Computed properties of In3PAs2 (C222)

This crystal was built from In3PAs2 (C2221; itself made from InAs by substitution) by rearranging the P and As atoms into a pattern of space group C222.

r2SCAN: meta-GGA DFT (VASP), gave the structure
HSE06: hybrid DFT (VASP), at the r2SCAN geometry
PBEsol: plane-wave DFT (VASP), relaxed for itself
MACE-MPA-0: machine-learned potential, relaxed for itself

Computing times, on virtual CPUs of a shared Intel Xeon server
Method | k-points | One run
r2SCAN (VASP) | 4×4×4 | not given
r2SCAN (GPAW) | 4×4×4 | 28 min on 8 CPUs
PBEsol (VASP) | 4×4×4 | not given
r2SCAN+rVV10 (VASP) | 4×4×4 | not given
HSE06 (VASP) | 2×2×2 | not given
MACE-MPA-0 | n/a | under 1 s on 1 CPU
One run is the wall time to compute the 12-atom cell from scratch, at fixed geometry with those k-points, plus any analysis of its bands, orbitals and charges, which differs between methods.

The formation energy's elemental references include orthorhombic P.

Orthorhombic, C222 (No. 21), with a = 6.041 Å, b = 18.110 Å, c = 6.042 Å
P 4h (0, 0.1672, 1/2)
As 2a (0, 0, 0), 4g (0, 0.3319, 0), 2c (0, 1/2, 1/2)
In 4k (1/4, 1/4, 0.260), 8l (0.246, 0.0852, 0.747)

Property | Method and value
Band gap (eV) | r2SCAN gives 0.38, HSE06 gives 0.70, PBEsol gives 0.00
Formation energy (eV/atom) | r2SCAN gives −0.382, PBEsol gives −0.194, MACE-MPA-0 gives −0.243
Volume per atom (Å³) | r2SCAN gives 27.54, PBEsol gives 27.29, MACE-MPA-0 gives 28.59
Bulk modulus (GPa) | MACE-MPA-0 gives 58
Harmonic-mean electron mass (m_e) | r2SCAN gives 0.027
Harmonic-mean hole mass (m_e) | r2SCAN gives 0.07

In r2SCAN the gap is direct; the valence edge is mainly As p and P p; the conduction edge is mainly In s and As s.

The measured band gap is 0.64 eV (Li, 1974; one of 2 reports; on samples of about this composition whose sites are disordered), while HSE06 gives 0.70 eV.

At 0 K, MACE-MPA-0 finds no imaginary vibration in a supercell of 24 atoms.